Computed properties of BaCaCuZn4Ge3 (Pmm2)

BaCaCuZn4Ge3 was built from Ca2CuZn4Ge3 (P-4m2) by making a 1 + 1 superlattice of Ca and Ba (001) planes (on the ordered crystal's own axes).

Structure relaxed by r2SCAN in our DFT code. Relaxed separately: the hybrid HSE06 (our DFT code), PBEsol (GPAW) and the machine-learned potential PET-OMAD-S.

Computing times, on virtual CPUs of a shared AMD EPYC server
Method | k-points | One run
r2SCAN (our DFT code) | 8×8×3 | 2.5 min on 1 CPU
r2SCAN (VASP) | 8×8×3 | not given
PBEsol (GPAW) | 8×8×3 | not given
MVS (VASP) | 8×8×3 | not given
r2SCAN+SOC (our DFT code) | 8×8×3 | 3 min on 2 CPUs
HSE06 (our DFT code) | 8×8×3 | 3.7 min on 8 CPUs
PET-OMAD-S | n/a | under 1 s on 1 CPU
One run is the wall time to compute the 10-atom cell from scratch, at fixed geometry with those k-points, plus any analysis of its bands, orbitals and charges, which differs between methods.

HSE06 tends to make a metal's bands too wide and its moments too large, so a GGA is often nearer to measurement. The density of states is a broadened average over interpolated bands, and can be 20% or more from the value at the Fermi level itself.

The crystal is orthorhombic (Pmm2). Its primitive cell in POSCAR format:
BaCaCuZn4Ge3
1.0
4.2805 0 0
0 4.283 0
0 0 10.7629
Ba Ca Cu Zn Ge
1 1 1 4 3
Direct
0 0.5 0.2501
0.5 0 0.7519
0 0 0.9907
0.5 0.5 0.5078
0 0 0.5071
0 0.5 0.8693
0.5 0 0.1183
0.5 0.5 0.9916
0 0.5 0.6421
0.5 0 0.3711

Method | Formation energy (eV/atom) | Volume per atom (Å³) | Density of states within 0.4 eV of E_F (states/eV per atom)
r2SCAN | −0.347 | 19.73 | 0.31
HSE06 | −0.326 | 20.20 | 0.28
PBEsol | −0.326 | 19.30 | 0.32
PET-OMAD-S | −0.326 | 19.21 | n/a

It has no band gap in r2SCAN. It has none in HSE06 either.

At 0 K, PET-OMAD-S finds it unstable against strain.